Relaxed structures: Ti5Ru4Zn

Films of Ti5Ru4Zn were cut with (110) or (101) faces. Each has the bulk's composition, and bare surfaces. Indices refer to the conventional cell of the ordered crystal (P4/mmm). On the cubic axes of the simpler crystal in which Zn and Ru aren't told apart, (110) is of the type {110} and (101) is of the type {510}. The in-plane lattice was held at the bulk's, and all atoms relaxed.

Ti5Ru4Zn (P4/mmm), relaxed in PBEsol:
{"group": "P4/mmm", "cell": {"a": 3.055, "c": 15.296}, "sites": [["Ru", "2h", 0.5, 0.5, 0.0993], ["Ru", "2h", 0.5, 0.5, 0.2989], ["Ti", "1a", 0, 0, 0], ["Ti", "2g", 0, 0, 0.1986], ["Ti", "2g", 0, 0, 0.3959], ["Zn", "1d", 0.5, 0.5, 0.5]]}

The (110) surface of Ti5Ru4Zn (P4/mmm), 8.6 Å film, relaxed in r2SCAN:
40
Lattice="15.3903 0 0 0 4.3504 0 0 0 19.4775" pbc="T T F"
Ti 5.974 2.175 6.421
Ti 9.416 2.175 6.421
Zn 7.695 0 6.46
Ti 0 2.175 6.48
Ti 3.041 2.175 6.472
Ti 12.349 2.175 6.472
Ru 1.538 0 6.635
Ru 4.621 0 6.611
Ru 10.77 0 6.611
Ru 13.852 0 6.635
Ti 0 0 8.627
Ti 3.04 0 8.631
Ti 6.078 0 8.611
Ti 9.312 0 8.611
Ti 12.35 0 8.631
Ru 4.622 2.175 8.64
Zn 7.695 2.175 8.629
Ru 10.768 2.175 8.64
Ru 1.541 2.175 8.659
Ru 13.85 2.175 8.659
Ru 1.541 0 10.819
Ru 4.622 0 10.837
Zn 7.695 0 10.849
Ru 10.768 0 10.837
Ru 13.85 0 10.819
Ti 3.04 2.175 10.846
Ti 12.35 2.175 10.846
Ti 0 2.175 10.85
Ti 6.078 2.175 10.867
Ti 9.312 2.175 10.867
Ru 1.538 2.175 12.842
Ru 13.852 2.175 12.842
Ru 4.621 2.175 12.867
Ru 10.77 2.175 12.867
Ti 0 0 12.998
Ti 3.041 0 13.006
Ti 12.349 0 13.006
Zn 7.695 2.175 13.018
Ti 5.974 0 13.057
Ti 9.416 0 13.057

The (110) surface of Ti5Ru4Zn (P4/mmm), 8.6 Å film, relaxed in PBEsol:
40
Lattice="15.2955 0 0 0 4.3207 0 0 0 19.4775" pbc="T T F"
Ti 5.937 2.16 6.447
Ti 9.358 2.16 6.447
Zn 7.648 0 6.475
Ti 0 2.16 6.497
Ti 3.019 2.16 6.498
Ti 12.277 2.16 6.498
Ru 1.528 0 6.65
Ru 4.588 0 6.628
Ru 10.707 0 6.628
Ru 13.768 0 6.65
Ti 0 0 8.636
Ti 3.023 0 8.642
Ti 6.049 0 8.623
Ti 9.247 0 8.623
Ti 12.272 0 8.642
Ru 4.593 2.16 8.648
Zn 7.648 2.16 8.627
Ru 10.703 2.16 8.648
Ru 1.53 2.16 8.665
Ru 13.765 2.16 8.665
Ru 1.53 0 10.813
Ru 4.593 0 10.829
Ru 10.703 0 10.829
Ru 13.765 0 10.813
Ti 0 2.16 10.842
Ti 3.023 2.16 10.836
Ti 12.272 2.16 10.836
Zn 7.648 0 10.85
Ti 6.049 2.16 10.855
Ti 9.247 2.16 10.855
Ru 1.528 2.16 12.828
Ru 4.588 2.16 12.849
Ru 10.707 2.16 12.849
Ru 13.768 2.16 12.828
Ti 0 0 12.98
Ti 3.019 0 12.979
Ti 5.937 0 13.03
Ti 9.358 0 13.03
Ti 12.277 0 12.979
Zn 7.648 2.16 13.003

The (101) surface of Ti5Ru4Zn (P4/mmm), 9.0 Å film, relaxed in r2SCAN:
30
Lattice="15.6947 0 0 0 3.0762 0 0 0 21.3884" pbc="T T F"
Ti 9.069 0 6.68
Ru 1.18 1.538 6.73
Ti 12.132 0 7.229
Zn 7.009 1.538 7.325
Ru 4.245 1.538 7.355
Ti 15.213 0 7.62
Ru 10.348 1.538 8.225
Ti 2.444 0 8.278
Ru 13.307 1.538 8.83
Ti 5.366 0 8.858
Ti 8.454 0 9.396
Ru 0.584 1.538 9.524
Ti 11.483 0 10.126
Ru 3.63 1.538 10.2
Ti 14.493 0 10.694
Zn 6.646 1.538 10.694
Ru 9.662 1.538 11.189
Ti 1.808 0 11.263
Ru 12.707 1.538 11.864
Ti 4.837 0 11.992
Ti 7.925 0 12.53
Ru 15.679 1.538 12.558
Ti 10.847 0 13.11
Ru 2.943 1.538 13.163
Ti 13.773 0 13.768
Ru 9.047 1.538 14.034
Zn 6.282 1.538 14.063
Ti 1.159 0 14.159
Ti 4.223 0 14.708
Ru 12.111 1.538 14.658

The (101) surface of Ti5Ru4Zn (P4/mmm), 9.0 Å film, relaxed in PBEsol:
30
Lattice="15.5977 0 0 0 3.0552 0 0 0 21.3884" pbc="T T F"
Ti 9.037 0 6.713
Ru 1.189 1.528 6.759
Ti 12.066 0 7.237
Zn 6.947 1.528 7.324
Ru 4.212 1.528 7.373
Ti 15.116 0 7.636
Ru 10.288 1.528 8.246
Ti 2.426 0 8.303
Ru 13.233 1.528 8.845
Ti 5.333 0 8.871
Ti 8.408 0 9.4
Ru 0.581 1.528 9.529
Ti 11.42 0 10.124
Ru 3.612 1.528 10.205
Ti 14.403 0 10.694
Zn 6.604 1.528 10.694
Ru 9.597 1.528 11.184
Ti 1.789 0 11.265
Ru 12.628 1.528 11.86
Ti 4.801 0 11.989
Ti 7.876 0 12.517
Ru 15.574 1.528 12.543
Ti 10.783 0 13.086
Ru 2.921 1.528 13.142
Ti 13.691 0 13.753
Ru 8.997 1.528 14.015
Zn 6.262 1.528 14.064
Ti 1.143 0 14.152
Ru 12.02 1.528 14.629
Ti 4.171 0 14.675
